Relaxed structures: TiNi4Ga

In TiNi4Ga, a fraction x of the Ti atoms was replaced by Nb. Every composition used one cell of 12 atoms with 2 of these sites, and the atoms and the lattice relaxed.

TiNi4Ga (C2/m), relaxed in r2SCAN (our DFT code):
{"group": "C2/m", "cell": {"a": 8.304, "b": 3.38, "c": 5.307, "beta": 109.55}, "sites": [["Ga", "2c", 0, 0, 0.5], ["Ni", "4i", 0.1644, 0.5, 0.3339], ["Ni", "4i", 0.1667, 0.5, 0.8337], ["Ti", "2a", 0, 0, 0]]}

TiNi4Ga (C2/m), relaxed in PBEsol (our DFT code):
{"group": "C2/m", "cell": {"a": 8.252, "b": 3.385, "c": 5.277, "beta": 109.55}, "sites": [["Ga", "2c", 0, 0, 0.5], ["Ni", "4i", 0.1644, 0.5, 0.3335], ["Ni", "4i", 0.1671, 0.5, 0.834], ["Ti", "2a", 0, 0, 0]]}

TiNi4Ga (started in C2/m), relaxed in BEEF-vdW (VASP):
{"group": "P-1", "cell": {"a": 3.435, "b": 4.546, "c": 5.387, "alpha": 71.89, "beta": 89.99, "gamma": 67.81}, "sites": [["Ga", "1b", 0, 0, 0.5], ["Ni", "2i", 0.3333, 0.3334, 0.1655], ["Ni", "2i", 0.3362, 0.3276, 0.6674], ["Ti", "1a", 0, 0, 0]]}

TiNi4Ga (C2/m), relaxed in r2SCAN+rVV10 (our DFT code):
{"group": "C2/m", "cell": {"a": 8.274, "b": 3.371, "c": 5.288, "beta": 109.53}, "sites": [["Ga", "2c", 0, 0, 0.5], ["Ni", "4i", 0.1647, 0.5, 0.3342], ["Ni", "4i", 0.1668, 0.5, 0.8336], ["Ti", "2a", 0, 0, 0]]}

TiNi4Ga (started in C2/m), relaxed in HSE06 (our DFT code):
{"group": "P-1", "cell": {"a": 3.344, "b": 4.506, "c": 5.347, "alpha": 71.38, "beta": 89.98, "gamma": 68.24}, "sites": [["Ga", "1b", 0, 0, 0.5], ["Ni", "2i", 0.3343, 0.3309, 0.1657], ["Ni", "2i", 0.3381, 0.3238, 0.6689], ["Ti", "1a", 0, 0, 0]]}

TiNbNi8Ga2 (P-1), relaxed in PBEsol (our DFT code):
{"group": "P-1", "cell": {"a": 4.462, "b": 5.813, "c": 6.328, "alpha": 114.54, "beta": 92.8, "gamma": 105.26}, "sites": [["Ga", "2i", 0.2499, 0.2516, 0.747], ["Nb", "1a", 0, 0, 0], ["Ni", "2i", 0.0837, 0.747, 0.5828], ["Ni", "2i", 0.1735, 0.5032, 0.1659], ["Ni", "2i", 0.3321, 0.0027, 0.337], ["Ni", "2i", 0.4148, 0.7498, 0.916], ["Ti", "1h", 0.5, 0.5, 0.5]]}

TiNbNi8Ga2 (P-1), relaxed in BEEF-vdW (VASP):
{"group": "P-1", "cell": {"a": 4.545, "b": 5.928, "c": 6.446, "alpha": 114.72, "beta": 92.9, "gamma": 105.33}, "sites": [["Ga", "2i", 0.2495, 0.2512, 0.7471], ["Nb", "1a", 0, 0, 0], ["Ni", "2i", 0.0827, 0.7467, 0.5832], ["Ni", "2i", 0.1743, 0.5028, 0.1662], ["Ni", "2i", 0.3321, 0.0037, 0.3369], ["Ni", "2i", 0.4151, 0.7498, 0.9155], ["Ti", "1h", 0.5, 0.5, 0.5]]}

TiNbNi8Ga2 (P-1), relaxed in r2SCAN+rVV10 (our DFT code):
{"group": "P-1", "cell": {"a": 4.468, "b": 5.824, "c": 6.333, "alpha": 114.72, "beta": 92.96, "gamma": 105.34}, "sites": [["Ga", "2i", 0.2498, 0.2515, 0.7468], ["Nb", "1a", 0, 0, 0], ["Ni", "2i", 0.0837, 0.7473, 0.5826], ["Ni", "2i", 0.1737, 0.504, 0.1657], ["Ni", "2i", 0.3322, 0.0025, 0.3374], ["Ni", "2i", 0.4148, 0.7493, 0.9162], ["Ti", "1h", 0.5, 0.5, 0.5]]}

TiNbNi8Ga2 (P-1), relaxed in HSE06 (our DFT code):
{"group": "P-1", "cell": {"a": 4.499, "b": 5.839, "c": 6.362, "alpha": 114.98, "beta": 93.76, "gamma": 105.26}, "sites": [["Ga", "2i", 0.2484, 0.2511, 0.7468], ["Nb", "1a", 0, 0, 0], ["Ni", "2i", 0.0812, 0.747, 0.5851], ["Ni", "2i", 0.1771, 0.5013, 0.1663], ["Ni", "2i", 0.3298, 0.0061, 0.3376], ["Ni", "2i", 0.4172, 0.7502, 0.916], ["Ti", "1h", 0.5, 0.5, 0.5]]}

NbNi4Ga (P-1), relaxed in r2SCAN (our DFT code):
{"group": "P-1", "cell": {"a": 3.45, "b": 4.481, "c": 5.411, "alpha": 72.59, "beta": 89.99, "gamma": 67.37}, "sites": [["Ga", "1b", 0, 0, 0.5], ["Nb", "1a", 0, 0, 0], ["Ni", "2i", 0.3312, 0.3375, 0.1648], ["Ni", "2i", 0.3354, 0.3291, 0.6616]]}

NbNi4Ga (P-1), relaxed in PBEsol (our DFT code):
{"group": "P-1", "cell": {"a": 3.451, "b": 4.462, "c": 5.374, "alpha": 72.69, "beta": 89.99, "gamma": 67.25}, "sites": [["Ga", "1b", 0, 0, 0.5], ["Nb", "1a", 0, 0, 0], ["Ni", "2i", 0.3309, 0.338, 0.1644], ["Ni", "2i", 0.3354, 0.3291, 0.6621]]}

NbNi4Ga (P-1), relaxed in BEEF-vdW (VASP):
{"group": "P-1", "cell": {"a": 3.498, "b": 4.545, "c": 5.487, "alpha": 72.6, "beta": 89.99, "gamma": 67.38}, "sites": [["Ga", "1b", 0, 0, 0.5], ["Nb", "1a", 0, 0, 0], ["Ni", "2i", 0.3311, 0.3375, 0.1641], ["Ni", "2i", 0.336, 0.328, 0.6631]]}

NbNi4Ga (P-1), relaxed in r2SCAN+rVV10 (our DFT code):
{"group": "P-1", "cell": {"a": 3.437, "b": 4.467, "c": 5.396, "alpha": 72.57, "beta": 89.99, "gamma": 67.38}, "sites": [["Ga", "1b", 0, 0, 0.5], ["Nb", "1a", 0, 0, 0], ["Ni", "2i", 0.3312, 0.3376, 0.1653], ["Ni", "2i", 0.3352, 0.3296, 0.6612]]}

NbNi4Ga (P-1), relaxed in HSE06 (our DFT code) (doubtful: it relaxed to a cell whose proportions differ from the given one's by over 8%):
{"group": "P-1", "cell": {"a": 3.244, "b": 4.517, "c": 5.709, "alpha": 109.3, "beta": 90.02, "gamma": 111.02}, "sites": [["Ga", "1b", 0, 0, 0.5], ["Nb", "1a", 0, 0, 0], ["Ni", "2i", 0.3321, 0.6638, 0.1664], ["Ni", "2i", 0.3381, 0.6767, 0.6657]]}
